IrRh3Cu (Cm)

IrRh3Cu was modelled from Ir4Cu (I4/m) by replacing 75% of the Ir by Rh in an ordered pattern.

How was it computed?
The DFT code relaxed the cell in r2SCAN, with the DFT code's soft PAW datasets, plane waves to 500 eV, Gaussian smearing of 0.1 eV. A copy was also relaxed with PBEsol and the machine-learned potential PET-OMat-S.

Computing times, on virtual CPUs of a shared AMD EPYC server
Method | k-points | One run
r2SCAN | 11×11×11 | 3.2 min on 1 CPU
PBEsol | 11×11×11 | 2.3 min on 1 CPU
r2SCAN+D3(BJ) | 11×11×11 | 2.3 min on 1 CPU
PET-OMat-S | n/a | under 1 s on 1 CPU
One run is the wall time to compute the 5-atom cell from scratch, at fixed geometry with those k-points, plus any analysis of its bands, orbitals and charges, which differs between methods.

The density of states is a broadened average over interpolated bands, and can be 20% or more from the value at the Fermi level itself.

What does the calculation predict?
Property | Method and value
Volume per atom (Å³) | r2SCAN gives 13.44, PBEsol gives 13.25, PET-OMat-S gives 13.74
Bulk modulus (GPa) | PBEsol gives 285, PET-OMat-S gives 236
Density of states within 0.4 eV of E_F (states/eV per atom) | r2SCAN gives 1.11, PBEsol gives 1.15
Shear modulus (GPa) | PBEsol gives 142, PET-OMat-S gives 116
Debye temperature from elasticity (K) | PBEsol gives 445, PET-OMat-S gives 405

It has no band gap in r2SCAN, and the states at the Fermi level are mainly Rh d and Ir d.

What is known of its stability?
At 0 K, r2SCAN finds no imaginary vibration at the zone centre.

Where are the atoms?
The crystal is monoclinic, Cm (No. 8), with a = 8.433 Å, b = 3.774 Å, c = 5.959 Å, β = 134.9°. Its sites are Cu 2a (0.000, 0, 0.000); Rh 2a (0.601, 0, 0.399), 2a (0.399, 0, 0.598), 2a (0.198, 0, 0.802); Ir 2a (0.802, 0, 0.201).